Trigonal AgAsBr4 from first principles

This crystal was derived from AgBiBr4 (R-3m; itself made from PbI2 by substitution) by replacing Bi by As.

How was it computed?
The geometry is from PBE+D3(BJ) (VASP, 450 eV cutoff) under symmetry constraints.

Computing times, on virtual CPUs of a shared server
Method | k-points | One run
PBE+D3(BJ) (VASP) | 9×9×9 | 3.8 min on 1 CPU
One run is the wall time to compute the 6-atom cell from scratch, at fixed geometry with those k-points, plus any analysis of its bands, orbitals and charges, which differs between methods.

A machine-learned potential finds that this structure, once disturbed, distorts and gains at least 38 meV per atom. The density of states is a broadened average over interpolated bands, and can be 20% or more from the value at the Fermi level itself. The orbitals' densities at the program's own Fermi level add up to more than the PBE+D3(BJ) density of states. Two such values in three are over 10% too low, and some by half. The formation energy's elemental references include the Br2 molecule.

What does the calculation predict?
Property | PBE+D3(BJ)
Formation energy (eV/atom) | −0.355
Volume per atom (Å³) | 25.82
Density of states at E_F (states/eV per atom) | 0.58

It has no band gap in PBE+D3(BJ), and the states at the Fermi level are mainly Br p and Ag d.

Where are the atoms?
data_AgAsBr4
_symmetry_space_group_name_H-M 'R-3m'
_symmetry_Int_Tables_number 166
_cell_length_a 4.017
_cell_length_b 4.017
_cell_length_c 33.258
_cell_angle_alpha 90
_cell_angle_beta 90
_cell_angle_gamma 120
loop_
_atom_site_label
_atom_site_fract_x
_atom_site_fract_y
_atom_site_fract_z
Br1 0 0 0.122
Br2 0 0 0.2861
Ag1 0 0 0
As1 0 0 0.5